Crystal record: K2TlLi3I3Br3 (Cm)

This crystal was derived from RbLiClBr (R3m; itself made from LiCl by substitution) by replacing Cl by I, then replacing Rb by Tl, then replacing 66.7% of the Tl by K in an ordered pattern.

The geometry is from PBEsol (our DFT code, 420 eV cutoff) under symmetry constraints. Single-point runs followed with the hybrid HSEsol (VASP). Values from the machine-learned potential PET-MAD-S 1.6 follow a separate relaxation.

Computing times, on virtual CPUs of a shared Intel Xeon (Granite Rapids) server
Method | k-points | One run
PBEsol (our DFT code) | 4×4×3 | 3.5 min on 1 CPU
HSEsol (VASP) | 2×2×2 | not given
PET-MAD-S 1.6 | n/a | under 1 s on 1 CPU
One run is the wall time to compute the 12-atom cell from scratch, at fixed geometry with those k-points, plus any analysis of its bands, orbitals and charges, which differs between methods.

A machine-learned potential finds that this structure, once disturbed, distorts and gains at least 18 meV per atom. Spin-orbit coupling is left out of the properties listed below, though the crystal holds I and Tl. The formation energy's elemental references include the Br2 molecule and the I2 molecule.

The crystal is monoclinic (Cm). Its primitive cell in POSCAR format:
K2TlLi3I3Br3
1.0
-0.0011 7.4603 -0.0005
6.4603 -3.7311 -0.0005
-2.1523 -1.2426 -7.4704
Li I Br K Tl
3 3 3 2 1
Direct
0.0045 0.0071 0.0157
0.3373 0.6707 0.0152
0.6737 0.3378 0.0157
0.5988 0.9321 0.7963
0.9316 0.5978 0.7949
0.2645 0.265 0.7949
0.7354 0.7325 0.2051
0.0712 0.4046 0.2064
0.3991 0.0687 0.2051
0.1601 0.8269 0.4793
0.4936 0.4934 0.4793
0.8302 0.1635 0.492

At 0 K, PBEsol finds no imaginary vibration at the zone centre, though PET-MAD-S 1.6 finds it unstable against strain.

Property | PBEsol | HSEsol | PET-MAD-S 1.6
Band gap (eV) | 3.30 | 4.12 | n/a
Formation energy (eV/atom) | −1.437 | n/a | −1.612
Volume per atom (Å³) | 30.00 | n/a | 31.15
Mean static permittivity | 14.1 | n/a | n/a

In PBEsol the gap is indirect; the valence edge is mainly I p, Br p and Tl s; the conduction edge is mainly Tl p.